Relaxed structures: ScInAl2N4

Biaxial strain was applied to ScInAl2N4 in the (100) plane. Positive strain is tensile. The atoms and the rest of the lattice relaxed, so that the only stress is the imposed one.

ScInAl2N4 (P-4m2), relaxed in PBEsol (VASP):
{"group": "P-4m2", "cell": {"a": 3.281, "c": 9.321}, "sites": [["Al", "2f", 0.5, 0.5, 0.2461], ["In", "1d", 0, 0, 0.5], ["N", "2g", 0, 0.5, 0.1362], ["N", "2g", 0, 0.5, 0.647], ["Sc", "1a", 0, 0, 0]]}

ScInAl2N4 (P-4m2), relaxed in rSCAN (VASP):
{"group": "P-4m2", "cell": {"a": 3.278, "c": 9.34}, "sites": [["Al", "2f", 0.5, 0.5, 0.2465], ["In", "1d", 0, 0, 0.5], ["N", "2g", 0, 0.5, 0.1374], ["N", "2g", 0, 0.5, 0.6473], ["Sc", "1a", 0, 0, 0]]}

ScInAl2N4 (P-4m2), -2.4% biaxial strain in the (100) plane, relaxed in r2SCAN (VASP):
{"group": "Pmm2", "cell": {"a": 3.202, "b": 3.338, "c": 9.136}, "sites": [["Al", "1d", 0.5, 0.5, 0.2473], ["Al", "1d", 0.5, 0.5, 0.7549], ["In", "1a", 0, 0, 0.5023], ["N", "1b", 0, 0.5, 0.1363], ["N", "1b", 0, 0.5, 0.6462], ["N", "1c", 0.5, 0, 0.3502], ["N", "1c", 0.5, 0, 0.8605], ["Sc", "1a", 0, 0, 0.0023]]}

ScInAl2N4 (P-4m2), -2.4% biaxial strain in the (100) plane, relaxed in PBEsol (VASP):
{"group": "Pmm2", "cell": {"a": 3.202, "b": 3.341, "c": 9.097}, "sites": [["Al", "1d", 0.5, 0.5, 0.247], ["Al", "1d", 0.5, 0.5, 0.7556], ["In", "1a", 0, 0, 0.5025], ["N", "1b", 0, 0.5, 0.1347], ["N", "1b", 0, 0.5, 0.6458], ["N", "1c", 0.5, 0, 0.3503], ["N", "1c", 0.5, 0, 0.8617], ["Sc", "1a", 0, 0, 0.0024]]}

ScInAl2N4 (P-4m2), -2.4% biaxial strain in the (100) plane, relaxed in rSCAN (VASP):
{"group": "Pmm2", "cell": {"a": 3.199, "b": 3.336, "c": 9.117}, "sites": [["Al", "1d", 0.5, 0.5, 0.2472], ["Al", "1d", 0.5, 0.5, 0.755], ["In", "1a", 0, 0, 0.5025], ["N", "1b", 0, 0.5, 0.1361], ["N", "1b", 0, 0.5, 0.6462], ["N", "1c", 0.5, 0, 0.3502], ["N", "1c", 0.5, 0, 0.8605], ["Sc", "1a", 0, 0, 0.0023]]}

ScInAl2N4 (P-4m2), -1.2% biaxial strain in the (100) plane, relaxed in r2SCAN (VASP):
{"group": "Pmm2", "cell": {"a": 3.242, "b": 3.308, "c": 9.248}, "sites": [["Al", "1d", 0.5, 0.5, 0.2469], ["Al", "1d", 0.5, 0.5, 0.754], ["In", "1a", 0, 0, 0.5011], ["N", "1b", 0, 0.5, 0.137], ["N", "1b", 0, 0.5, 0.6468], ["N", "1c", 0.5, 0, 0.3516], ["N", "1c", 0.5, 0, 0.8615], ["Sc", "1a", 0, 0, 0.0011]]}

ScInAl2N4 (P-4m2), -1.2% biaxial strain in the (100) plane, relaxed in PBEsol (VASP):
{"group": "Pmm2", "cell": {"a": 3.241, "b": 3.309, "c": 9.209}, "sites": [["Al", "1d", 0.5, 0.5, 0.2465], ["Al", "1d", 0.5, 0.5, 0.7547], ["In", "1a", 0, 0, 0.5012], ["N", "1b", 0, 0.5, 0.1356], ["N", "1b", 0, 0.5, 0.6465], ["N", "1c", 0.5, 0, 0.3518], ["N", "1c", 0.5, 0, 0.8628], ["Sc", "1a", 0, 0, 0.0011]]}

ScInAl2N4 (P-4m2), -1.2% biaxial strain in the (100) plane, relaxed in rSCAN (VASP):
{"group": "Pmm2", "cell": {"a": 3.239, "b": 3.305, "c": 9.23}, "sites": [["Al", "1d", 0.5, 0.5, 0.2468], ["Al", "1d", 0.5, 0.5, 0.7542], ["In", "1a", 0, 0, 0.501], ["N", "1b", 0, 0.5, 0.1369], ["N", "1b", 0, 0.5, 0.6468], ["N", "1c", 0.5, 0, 0.3515], ["N", "1c", 0.5, 0, 0.8617], ["Sc", "1a", 0, 0, 0.0012]]}

ScInAl2N4 (P-4m2), +1.2% biaxial strain in the (100) plane, relaxed in r2SCAN (VASP):
{"group": "Pmm2", "cell": {"a": 3.257, "b": 3.32, "c": 9.473}, "sites": [["Al", "1d", 0.5, 0.5, 0.2471], ["Al", "1d", 0.5, 0.5, 0.7536], ["In", "1a", 0, 0, 0.5009], ["N", "1b", 0, 0.5, 0.1367], ["N", "1b", 0, 0.5, 0.6462], ["N", "1c", 0.5, 0, 0.3524], ["N", "1c", 0.5, 0, 0.8621], ["Sc", "1a", 0, 0, 0.0009]]}

ScInAl2N4 (P-4m2), +1.2% biaxial strain in the (100) plane, relaxed in PBEsol (VASP):
{"group": "Pmm2", "cell": {"a": 3.255, "b": 3.32, "c": 9.432}, "sites": [["Al", "1d", 0.5, 0.5, 0.2466], ["Al", "1d", 0.5, 0.5, 0.7542], ["In", "1a", 0, 0, 0.501], ["N", "1b", 0, 0.5, 0.1352], ["N", "1b", 0, 0.5, 0.6459], ["N", "1c", 0.5, 0, 0.3526], ["N", "1c", 0.5, 0, 0.8634], ["Sc", "1a", 0, 0, 0.0009]]}

ScInAl2N4 (P-4m2), +1.2% biaxial strain in the (100) plane, relaxed in rSCAN (VASP):
{"group": "Pmm2", "cell": {"a": 3.254, "b": 3.317, "c": 9.454}, "sites": [["Al", "1d", 0.5, 0.5, 0.2469], ["Al", "1d", 0.5, 0.5, 0.7537], ["In", "1a", 0, 0, 0.5008], ["N", "1b", 0, 0.5, 0.1366], ["N", "1b", 0, 0.5, 0.6462], ["N", "1c", 0.5, 0, 0.3523], ["N", "1c", 0.5, 0, 0.8623], ["Sc", "1a", 0, 0, 0.0011]]}

ScInAl2N4 (P-4m2), +2.4% biaxial strain in the (100) plane, relaxed in r2SCAN (VASP):
{"group": "Pmm2", "cell": {"a": 3.235, "b": 3.36, "c": 9.585}, "sites": [["Al", "1d", 0.5, 0.5, 0.2473], ["Al", "1d", 0.5, 0.5, 0.7538], ["In", "1a", 0, 0, 0.5017], ["N", "1b", 0, 0.5, 0.1359], ["N", "1b", 0, 0.5, 0.6454], ["N", "1c", 0.5, 0, 0.3522], ["N", "1c", 0.5, 0, 0.8619], ["Sc", "1a", 0, 0, 0.0016]]}

ScInAl2N4 (P-4m2), +2.4% biaxial strain in the (100) plane, relaxed in PBEsol (VASP):
{"group": "Pmm2", "cell": {"a": 3.232, "b": 3.359, "c": 9.544}, "sites": [["Al", "1d", 0.5, 0.5, 0.247], ["Al", "1d", 0.5, 0.5, 0.7544], ["In", "1a", 0, 0, 0.5018], ["N", "1b", 0, 0.5, 0.1344], ["N", "1b", 0, 0.5, 0.6451], ["N", "1c", 0.5, 0, 0.3524], ["N", "1c", 0.5, 0, 0.8632], ["Sc", "1a", 0, 0, 0.0017]]}

ScInAl2N4 (P-4m2), +2.4% biaxial strain in the (100) plane, relaxed in rSCAN (VASP):
{"group": "Pmm2", "cell": {"a": 3.232, "b": 3.357, "c": 9.566}, "sites": [["Al", "1d", 0.5, 0.5, 0.2472], ["Al", "1d", 0.5, 0.5, 0.7539], ["In", "1a", 0, 0, 0.5018], ["N", "1b", 0, 0.5, 0.1357], ["N", "1b", 0, 0.5, 0.6455], ["N", "1c", 0.5, 0, 0.3523], ["N", "1c", 0.5, 0, 0.862], ["Sc", "1a", 0, 0, 0.0015]]}

ScInAl2N4 (P-4m2), +2.4% biaxial strain in the (100) plane, other dimensions held, relaxed in r2SCAN (VASP):
{"group": "Pmm2", "cell": {"a": 3.281, "b": 3.36, "c": 9.585}, "sites": [["Al", "1d", 0.5, 0.5, 0.2471], ["Al", "1d", 0.5, 0.5, 0.7535], ["In", "1a", 0, 0, 0.5011], ["N", "1b", 0, 0.5, 0.1363], ["N", "1b", 0, 0.5, 0.6459], ["N", "1c", 0.5, 0, 0.3527], ["N", "1c", 0.5, 0, 0.8624], ["Sc", "1a", 0, 0, 0.001]]}

ScInAl2N4 (P-4m2), +2.4% biaxial strain in the (100) plane, other dimensions held, relaxed in PBEsol (VASP):
{"group": "Pmm2", "cell": {"a": 3.281, "b": 3.359, "c": 9.544}, "sites": [["Al", "1d", 0.5, 0.5, 0.2466], ["Al", "1d", 0.5, 0.5, 0.7541], ["In", "1a", 0, 0, 0.5011], ["N", "1b", 0, 0.5, 0.1349], ["N", "1b", 0, 0.5, 0.6456], ["N", "1c", 0.5, 0, 0.3528], ["N", "1c", 0.5, 0, 0.8638], ["Sc", "1a", 0, 0, 0.001]]}

ScInAl2N4 (P-4m2), +2.4% biaxial strain in the (100) plane, other dimensions held, relaxed in rSCAN (VASP):
{"group": "Pmm2", "cell": {"a": 3.278, "b": 3.357, "c": 9.566}, "sites": [["Al", "1d", 0.5, 0.5, 0.2469], ["Al", "1d", 0.5, 0.5, 0.7537], ["In", "1a", 0, 0, 0.501], ["N", "1b", 0, 0.5, 0.1362], ["N", "1b", 0, 0.5, 0.6459], ["N", "1c", 0.5, 0, 0.3526], ["N", "1c", 0.5, 0, 0.8626], ["Sc", "1a", 0, 0, 0.001]]}
